Relaxed structures: BaPdSi3

Films of BaPdSi3 with (100) faces were cut to different thicknesses. Each has the bulk's composition, and bare surfaces. The in-plane lattice was held at the bulk's, and all atoms relaxed.

BaPdSi3 (I4mm), relaxed in r2SCAN:
{"group": "I4mm", "cell": {"a": 4.408, "c": 10.267}, "sites": [["Ba", "2a", 0, 0, 0.9992], ["Pd", "2a", 0, 0, 0.6465], ["Si", "2a", 0, 0, 0.3857], ["Si", "4b", 0, 0.5, 0.254]]}

BaPdSi3 (I4mm), relaxed in PBEsol:
{"group": "I4mm", "cell": {"a": 4.37, "c": 10.085}, "sites": [["Ba", "2a", 0, 0, 0.9978], ["Pd", "2a", 0, 0, 0.6441], ["Si", "2a", 0, 0, 0.3901], ["Si", "4b", 0, 0.5, 0.2537]]}

BaPdSi3 (I4mm), relaxed in r2SCAN+SOC:
{"group": "I4mm", "cell": {"a": 4.408, "c": 10.262}, "sites": [["Ba", "2a", 0, 0, 0.9993], ["Pd", "2a", 0, 0, 0.6465], ["Si", "2a", 0, 0, 0.3856], ["Si", "4b", 0, 0.5, 0.254]]}

The (100) surface of BaPdSi3 (I4mm), 4.4 Å film, relaxed in r2SCAN:
10
Lattice="4.4076 0 0 0 10.266 0 0 0 15.1847" pbc="T T F"
Ba 2.204 5.086 6.09
Si 0 2.407 6.541
Si 0 7.755 6.613
Si 2.204 1.115 6.725
Pd 2.204 8.9 6.662
Pd 0 3.767 8.523
Si 0 6.248 8.46
Si 2.204 2.622 8.572
Si 2.204 7.54 8.644
Ba 0 10.219 9.095

The (100) surface of BaPdSi3 (I4mm), 4.4 Å film, relaxed in PBEsol:
10
Lattice="4.3695 0 0 0 10.0852 0 0 0 15.1847" pbc="T T F"
Ba 2.185 4.997 6.13
Si 0 2.373 6.555
Si 0 7.62 6.598
Pd 2.185 8.738 6.627
Si 2.185 1.088 6.708
Si 0 6.131 8.476
Si 2.185 2.577 8.586
Pd 0 3.695 8.558
Si 2.185 7.416 8.63
Ba 0 10.04 9.055

The (100) surface of BaPdSi3 (I4mm), 4.4 Å film, relaxed in r2SCAN+SOC:
10
Lattice="4.4081 0 0 0 10.2621 0 0 0 15.1847" pbc="T T F"
Ba 2.204 5.085 6.09
Si 0 2.405 6.539
Si 0 7.753 6.61
Si 2.204 1.113 6.726
Pd 2.204 8.896 6.664
Pd 0 3.765 8.521
Si 0 6.244 8.458
Si 2.204 2.622 8.574
Si 2.204 7.536 8.646
Ba 0 10.216 9.095

The (100) surface of BaPdSi3 (I4mm), 6.6 Å film, relaxed in r2SCAN:
15
Lattice="4.4076 0 0 0 10.266 0 0 0 17.3695" pbc="T T F"
Ba 2.204 5.085 6.319
Si 0 2.542 6.424
Si 2.204 1.229 6.573
Pd 2.204 8.811 6.732
Si 0 7.71 6.762
Ba 0 0.085 8.685
Si 2.204 2.555 8.685
Pd 0 3.643 8.685
Si 0 6.154 8.685
Si 2.204 7.46 8.685
Si 0 7.71 10.608
Pd 2.204 8.811 10.638
Si 2.204 1.229 10.796
Si 0 2.542 10.946
Ba 2.204 5.085 11.05

The (100) surface of BaPdSi3 (I4mm), 6.6 Å film, relaxed in PBEsol:
15
Lattice="4.3695 0 0 0 10.0852 0 0 0 17.3695" pbc="T T F"
Si 0 2.491 6.447
Ba 2.185 5.001 6.363
Si 2.185 1.169 6.577
Pd 2.185 8.68 6.717
Si 0 7.594 6.761
Ba 0 0.086 8.685
Si 2.185 2.496 8.685
Pd 0 3.581 8.685
Si 0 6.034 8.685
Si 2.185 7.34 8.685
Si 0 7.594 10.609
Pd 2.185 8.68 10.652
Si 2.185 1.169 10.792
Si 0 2.491 10.922
Ba 2.185 5.001 11.007

The (100) surface of BaPdSi3 (I4mm), 6.6 Å film, relaxed in r2SCAN+SOC:
15
Lattice="4.4081 0 0 0 10.2621 0 0 0 17.3695" pbc="T T F"
Ba 2.204 5.084 6.32
Si 0 2.541 6.426
Si 2.204 1.229 6.573
Pd 2.204 8.806 6.731
Si 0 7.708 6.762
Ba 0 0.084 8.685
Si 2.204 2.554 8.685
Pd 0 3.643 8.685
Si 0 6.152 8.685
Si 2.204 7.456 8.685
Si 0 7.708 10.607
Pd 2.204 8.806 10.639
Si 2.204 1.229 10.796
Si 0 2.541 10.943
Ba 2.204 5.084 11.049

The (100) surface of BaPdSi3 (I4mm), 8.7 Å film, relaxed in r2SCAN:
20
Lattice="4.4076 0 0 0 10.266 0 0 0 19.5542" pbc="T T F"
Ba 2.204 5.084 6.288
Si 0 2.476 6.508
Si 2.204 1.178 6.571
Pd 2.204 8.88 6.638
Si 0 7.718 6.685
Si 2.204 2.528 8.65
Si 0 6.281 8.632
Si 2.204 7.613 8.632
Pd 0 3.616 8.686
Ba 0 0.016 8.77
Ba 2.204 5.149 10.785
Si 2.204 1.148 10.922
Si 0 2.48 10.922
Si 0 7.661 10.904
Pd 2.204 8.749 10.868
Si 2.204 2.585 12.869
Pd 0 3.747 12.917
Si 0 6.311 12.984
Si 2.204 7.609 13.046
Ba 0 10.217 13.266

The (100) surface of BaPdSi3 (I4mm), 8.7 Å film, relaxed in PBEsol:
20
Lattice="4.3695 0 0 0 10.0852 0 0 0 19.5542" pbc="T T F"
Ba 2.185 5.003 6.339
Si 0 2.441 6.537
Si 2.185 1.139 6.584
Pd 2.185 8.727 6.639
Si 0 7.587 6.697
Si 0 6.131 8.644
Si 2.185 7.481 8.647
Si 2.185 2.481 8.672
Pd 0 3.577 8.703
Ba 0 0.026 8.765
Ba 2.185 5.068 10.789
Si 2.185 1.088 10.91
Si 0 2.438 10.907
Si 0 7.523 10.882
Pd 2.185 8.619 10.851
Si 2.185 2.544 12.857
Pd 0 3.684 12.916
Si 0 6.181 12.97
Si 2.185 7.484 13.017
Ba 0 10.045 13.216

The (100) surface of BaPdSi3 (I4mm), 8.7 Å film, relaxed in r2SCAN+SOC:
20
Lattice="4.4081 0 0 0 10.2621 0 0 0 19.5542" pbc="T T F"
Ba 2.204 5.082 6.289
Si 0 2.476 6.504
Si 2.204 1.177 6.573
Pd 2.204 8.877 6.638
Si 0 7.716 6.682
Si 0 6.278 8.63
Si 2.204 7.61 8.632
Si 2.204 2.526 8.653
Pd 0 3.613 8.686
Ba 0 0.017 8.769
Ba 2.204 5.148 10.785
Si 2.204 1.147 10.924
Si 0 2.479 10.922
Si 0 7.657 10.901
Pd 2.204 8.745 10.868
Si 2.204 2.585 12.872
Pd 0 3.746 12.916
Si 0 6.308 12.981
Si 2.204 7.607 13.05
Ba 0 10.213 13.265
